Relaxed structures: CaRuB

One point defect at a time was put into CaRuB: B vacancy; Ru vacancy; Ru interstitial. The perfect cell has 24 atoms. Its lattice was held, and the atoms relaxed.

A neutral B vacancy in CaRuB (P4/nmm), 24-atom cell, relaxed in r2SCAN:
{"group": "I4mm", "cell": {"a": 7.976, "c": 16.115}, "sites": [["B", "2a", 0, 0, 0.9593], ["B", "4b", 0, 0.5, 0.4644], ["B", "8c", 0.2487, 0.2487, 0.5379], ["Ca", "2a", 0, 0, 0.1409], ["Ca", "2a", 0, 0, 0.6397], ["Ca", "4b", 0, 0.5, 0.1389], ["Ca", "8c", 0.2463, 0.2463, 0.3597], ["Ru", "8d", 0, 0.2474, 0.9995], ["Ru", "8d", 0, 0.2534, 0.5016]]}

A neutral B vacancy in CaRuB (P4/nmm), 24-atom cell, relaxed in PBEsol:
{"group": "I4mm", "cell": {"a": 7.946, "c": 15.789}, "sites": [["B", "2a", 0, 0, 0.9574], ["B", "4b", 0, 0.5, 0.4628], ["B", "8c", 0.2488, 0.2488, 0.5396], ["Ca", "2a", 0, 0, 0.1416], ["Ca", "2a", 0, 0, 0.6407], ["Ca", "4b", 0, 0.5, 0.1395], ["Ca", "8c", 0.2463, 0.2463, 0.359], ["Ru", "8d", 0, 0.2476, 0.9995], ["Ru", "8d", 0, 0.2522, 0.5012]]}

A neutral Ru vacancy in CaRuB (P4/nmm), 24-atom cell, relaxed in r2SCAN:
{"group": "I-4m2", "cell": {"a": 7.976, "c": 16.115}, "sites": [["B", "8i", 0, 0.2479, 0.5446], ["B", "8i", 0, 0.2617, 0.0413], ["Ca", "8i", 0, 0.2299, 0.8627], ["Ca", "8i", 0, 0.2553, 0.358], ["Ru", "2b", 0, 0, 0.5], ["Ru", "4f", 0, 0.5, 0.5089], ["Ru", "8g", 0.2467, 0.2467, 0]]}

A neutral Ru vacancy in CaRuB (P4/nmm), 24-atom cell, relaxed in PBEsol:
{"group": "I-4m2", "cell": {"a": 7.946, "c": 15.789}, "sites": [["B", "8i", 0, 0.2476, 0.046], ["B", "8i", 0, 0.2604, 0.5422], ["Ca", "8i", 0, 0.228, 0.3626], ["Ca", "8i", 0, 0.2557, 0.8575], ["Ru", "2a", 0, 0, 0], ["Ru", "4f", 0, 0.5, 0.0092], ["Ru", "8g", 0.2472, 0.2472, 0.5]]}

A neutral Ru interstitial in CaRuB (P4/nmm), 24-atom cell, relaxed in r2SCAN:
{"group": "I4mm", "cell": {"a": 7.976, "c": 16.115}, "sites": [["B", "2a", 0, 0, 0.2934], ["B", "2a", 0, 0, 0.7874], ["B", "4b", 0, 0.5, 0.2896], ["B", "8c", 0.2492, 0.2492, 0.2099], ["Ca", "2a", 0, 0, 0.1123], ["Ca", "2a", 0, 0, 0.5998], ["Ca", "4b", 0, 0.5, 0.1086], ["Ca", "8c", 0.2499, 0.2499, 0.3965], ["Ru", "2a", 0, 0, 0.4162], ["Ru", "8d", 0, 0.2497, 0.7492], ["Ru", "8d", 0, 0.2514, 0.2501]]}

A neutral Ru interstitial in CaRuB (P4/nmm), 24-atom cell, relaxed in PBEsol:
{"group": "I4mm", "cell": {"a": 7.946, "c": 15.789}, "sites": [["B", "2a", 0, 0, 0.291], ["B", "2a", 0, 0, 0.79], ["B", "4b", 0, 0.5, 0.2917], ["B", "8c", 0.2499, 0.2499, 0.2084], ["Ca", "2a", 0, 0, 0.1106], ["Ca", "2a", 0, 0, 0.6003], ["Ca", "4b", 0, 0.5, 0.1078], ["Ca", "8c", 0.2497, 0.2497, 0.3975], ["Ru", "2a", 0, 0, 0.4156], ["Ru", "8d", 0, 0.2498, 0.7499], ["Ru", "8d", 0, 0.2517, 0.2497]]}
